Relaxed structures: Sr2PbMnO6

In Sr2PbMnO6, every Pb atom was replaced by Si, Ge or Sn. Each began in the structure of Sr2PbMnO6, and the atoms and the lattice relaxed within its symmetry.

Sr2GeMnO6 (P-3m1), held on the lattice of Sr2PbMnO6, spin-polarized, relaxed in PBEsol:
{"group": "P-3m1", "cell": {"a": 5.574, "c": 5.47}, "sites": [["Ge", "1b", 0, 0, 0.5], ["Mn", "1a", 0, 0, 0], ["O", "6i", 0.1482, 0.2964, 0.2391], ["Sr", "2d", "1/3", "2/3", 0.8296]]}
